Relaxed structures: Ga3AlSb2As2

One point defect at a time was put into Ga3AlSb2As2: Sb-on-Al antisite (next to 4 Sb); Ga vacancy (site 2 of 4). The perfect cell has 32 atoms. Its lattice was held, and the atoms relaxed.

Ga3AlSb2As2 (Pmm2), relaxed in r2SCAN (VASP):
{"group": "Pmm2", "cell": {"a": 4.187, "b": 8.373, "c": 11.778}, "sites": [["Al", "1a", 0, 0, 0.5003], ["Al", "1b", 0, 0.5, 0.0006], ["As", "1c", 0.5, 0, 0.6143], ["As", "1d", 0.5, 0.5, 0.6157], ["As", "2g", 0, 0.2494, 0.385], ["Ga", "1a", 0, 0, 0.9995], ["Ga", "1b", 0, 0.5, 0.4998], ["Ga", "2h", 0.5, 0.2492, 0.7315], ["Ga", "2h", 0.5, 0.2495, 0.2685], ["Sb", "1c", 0.5, 0, 0.1335], ["Sb", "1d", 0.5, 0.5, 0.1356], ["Sb", "2g", 0, 0.2496, 0.8654]]}

Ga3AlSb2As2 (Pmm2), relaxed in PBEsol (VASP):
{"group": "Pmm2", "cell": {"a": 4.18, "b": 8.359, "c": 11.745}, "sites": [["Al", "1a", 0, 0, 0.5001], ["Al", "1b", 0, 0.5, 0.0006], ["As", "1c", 0.5, 0, 0.6146], ["As", "1d", 0.5, 0.5, 0.6158], ["As", "2g", 0, 0.2499, 0.3848], ["Ga", "1a", 0, 0, 0.9995], ["Ga", "1b", 0, 0.5, 0.5], ["Ga", "2h", 0.5, 0.2492, 0.7315], ["Ga", "2h", 0.5, 0.2493, 0.2686], ["Sb", "1c", 0.5, 0, 0.1335], ["Sb", "1d", 0.5, 0.5, 0.1359], ["Sb", "2g", 0, 0.2494, 0.8652]]}

A neutral Sb-on-Al antisite (next to 4 Sb) in Ga3AlSb2As2 (Pmm2), 32-atom cell, relaxed in r2SCAN (VASP):
{"group": "Fmm2", "cell": {"a": 8.374, "b": 16.747, "c": 23.556}, "sites": [["Al", "4a", 0, 0, 0.245], ["Al", "8c", 0, 0.2485, 0.0005], ["As", "8b", 0.25, 0.25, 0.0563], ["As", "8c", 0, 0.1253, 0.9418], ["As", "8c", 0, 0.1274, 0.4448], ["As", "8d", 0.2491, 0, 0.0565], ["Ga", "4a", 0, 0, 0.5], ["Ga", "4a", 0, 0, 0.9988], ["Ga", "8c", 0, 0.2499, 0.75], ["Ga", "16e", 0.2467, 0.1285, 0.3866], ["Ga", "16e", 0.2471, 0.125, 0.1133], ["Sb", "4a", 0, 0, 0.756], ["Sb", "8b", 0.25, 0.25, 0.3162], ["Sb", "8c", 0, 0.1271, 0.181], ["Sb", "8c", 0, 0.1303, 0.678], ["Sb", "8d", 0.2143, 0, 0.325]]}

A neutral Sb-on-Al antisite (next to 4 Sb) in Ga3AlSb2As2 (Pmm2), 32-atom cell, relaxed in PBEsol (VASP):
{"group": "Fmm2", "cell": {"a": 8.359, "b": 16.719, "c": 23.49}, "sites": [["Al", "4a", 0, 0, 0.2424], ["Al", "8c", 0, 0.2479, 0.0003], ["As", "8b", 0.25, 0.25, 0.0566], ["As", "8c", 0, 0.1245, 0.9415], ["As", "8c", 0, 0.1272, 0.4448], ["As", "8d", 0.2493, 0, 0.0565], ["Ga", "4a", 0, 0, 0.5001], ["Ga", "4a", 0, 0, 0.9991], ["Ga", "8c", 0, 0.2494, 0.7505], ["Ga", "16e", 0.2465, 0.1283, 0.3866], ["Ga", "16e", 0.2479, 0.1248, 0.1132], ["Sb", "4a", 0, 0, 0.7575], ["Sb", "8b", 0.25, 0.25, 0.3166], ["Sb", "8c", 0, 0.1289, 0.1804], ["Sb", "8c", 0, 0.1293, 0.679], ["Sb", "8d", 0.2099, 0, 0.3245]]}

A neutral Ga vacancy (site 2 of 4) in Ga3AlSb2As2 (Pmm2), 32-atom cell, relaxed in r2SCAN (VASP):
{"group": "Fmm2", "cell": {"a": 8.374, "b": 16.747, "c": 23.556}, "sites": [["Al", "4a", 0, 0, 0.2504], ["Al", "4a", 0, 0, 0.7472], ["Al", "8c", 0, 0.2378, 0.4995], ["As", "8b", 0.25, 0.25, 0.31], ["As", "8c", 0, 0.1248, 0.1929], ["As", "8c", 0, 0.1263, 0.6912], ["As", "8d", 0.2458, 0, 0.8058], ["Ga", "4a", 0, 0, 0.0055], ["Ga", "8c", 0, 0.2493, 0.7509], ["Ga", "16e", 0.2476, 0.1214, 0.1332], ["Ga", "16e", 0.2484, 0.1222, 0.3665], ["Sb", "8b", 0.25, 0.25, 0.0674], ["Sb", "8c", 0, 0.0995, 0.4347], ["Sb", "8c", 0, 0.1281, 0.9344], ["Sb", "8d", 0.22, 0, 0.5622]]}

A neutral Ga vacancy (site 2 of 4) in Ga3AlSb2As2 (Pmm2), 32-atom cell, relaxed in PBEsol (VASP):
{"group": "Fmm2", "cell": {"a": 8.359, "b": 16.719, "c": 23.49}, "sites": [["Al", "4a", 0, 0, 0.2505], ["Al", "4a", 0, 0, 0.7482], ["Al", "8c", 0, 0.2395, 0.4988], ["As", "8b", 0.25, 0.25, 0.3102], ["As", "8c", 0, 0.1243, 0.1917], ["As", "8c", 0, 0.1259, 0.6909], ["As", "8d", 0.2472, 0, 0.8071], ["Ga", "4a", 0, 0, 0.0054], ["Ga", "8c", 0, 0.2495, 0.7505], ["Ga", "16e", 0.2447, 0.1228, 0.3678], ["Ga", "16e", 0.249, 0.1202, 0.1322], ["Sb", "8b", 0.25, 0.25, 0.0672], ["Sb", "8c", 0, 0.0991, 0.4384], ["Sb", "8c", 0, 0.1269, 0.9343], ["Sb", "8d", 0.2131, 0, 0.5588]]}
